PtNi3Pb2Si2 (Pm)

This crystal was modelled from PtNi3Ge2Si2 (Pm; itself made from NiGe by substitution) by replacing Ge by Pb.

PBE: plane-wave DFT (VASP), gave the structure
SevenNet-l3i5: machine-learned potential, relaxed for itself

Computing times, on virtual CPUs of a shared server
Method | k-points | One run
PBE (VASP) | 6×10×6 | 4.2 min on 2 CPUs
r2SCAN (VASP) | 6×10×6 | 5.1 min on 6 CPUs
SevenNet-l3i5 | n/a | under 1 s on 1 CPU
One run is the wall time to compute the 8-atom cell from scratch, at fixed geometry with those k-points, plus any analysis of its bands, orbitals and charges, which differs between methods.

The density of states is a broadened average over interpolated bands, and can be 20% or more from the value at the Fermi level itself. The properties listed below are for a state with no moment on Ni.

data_PtNi3Pb2Si2
_symmetry_space_group_name_H-M 'Pm'
_symmetry_Int_Tables_number 6
_cell_length_a 6.035
_cell_length_b 3.533
_cell_length_c 6.225
_cell_angle_alpha 90
_cell_angle_beta 90.77
_cell_angle_gamma 90
loop_
_atom_site_label
_atom_site_fract_x
_atom_site_fract_y
_atom_site_fract_z
Si1 0.0826 0 0.6964
Si2 0.6321 0.5 0.8004
Ni1 0.7015 0 0.5623
Ni2 0.8122 0 0.9555
Ni3 0.1379 0.5 0.9446
Pb1 0.9026 0.5 0.2986
Pb2 0.4085 0 0.1818
Pt1 0.3226 0.5 0.5604

At 0 K, SevenNet-l3i5 finds no imaginary vibration in a supercell of 64 atoms.

Method | Formation energy (eV/atom) | Volume per atom (Å³) | Bulk modulus (GPa) | Density of states at E_F (states/eV per atom)
PBE | −0.233 | 16.59 | n/a | 0.38
SevenNet-l3i5 | −0.291 | 16.63 | 85 | n/a

It has no band gap in PBE.